Crystal record: In4GaScN6 (Cm)

In4GaScN6 was built from In4GaAlN6 (Cm; itself made from In2AlN3 by substitution) by replacing Al by Sc.

Method
The geometry is from r2SCAN (VASP, 520 eV cutoff) under symmetry constraints. Single-point runs followed with the hybrid HSE06 (VASP). Values from PBEsol (Quantum ESPRESSO) follow a separate relaxation.

Computing times, on virtual CPUs of a shared Intel Xeon server
Method | k-points | One run
r2SCAN (VASP) | 5×5×5 | not given
PBEsol (Quantum ESPRESSO) | 5×5×5 | 3.3 min on 8 CPUs
mBJ+SOC (VASP) | 5×5×5 | not given
HSE06 (VASP) | 3×3×3 | not given
One run is the wall time to compute the 12-atom cell from scratch, at fixed geometry with those k-points, plus any analysis of its bands, orbitals and charges, which differs between methods.

Properties
Property | r2SCAN | HSE06 | PBEsol
Band gap (eV) | 1.25 | 1.92 | 0.93
Formation energy (eV/atom) | −0.500 | n/a | −0.409
Volume per atom (Å³) | 14.67 | n/a | 14.44
Harmonic-mean electron mass (m_e) | 0.167 | n/a | 0.147
Harmonic-mean hole mass (m_e) | 0.47 | n/a | 0.40

In r2SCAN the gap is direct; the valence edge is mainly N p; the conduction edge is mainly N s and In s.

Stability
At 0 K, the machine-learned potential PET-MAD-S 1.6 finds no imaginary vibration at the zone centre.

Structure
The crystal is monoclinic (Cm). Its primitive cell in POSCAR format:
In4GaScN6
1.0
-3.0126 0.0019 -5.2236
-3.0126 0.0019 5.2236
-0.0092 5.5915 0
N Sc Ga In
6 1 1 4
Direct
0.9935 0.6675 0.1235
0.6675 0.9935 0.1235
0.0235 0.333 0.6228
0.333 0.0235 0.6228
0.3407 0.3407 0.1595
0.6406 0.6406 0.6336
0.6601 0.6601 0.0128
0.3337 0.3337 0.5093
0.9975 0.6662 0.5117
0.6662 0.9975 0.5117
0.0089 0.3347 0.0124
0.3347 0.0089 0.0124

Sc has 4 N at 2.08 to 2.12 Å; In has 4 N at 2.15 to 2.19 Å; Ga has 4 N at 1.96 to 1.98 Å.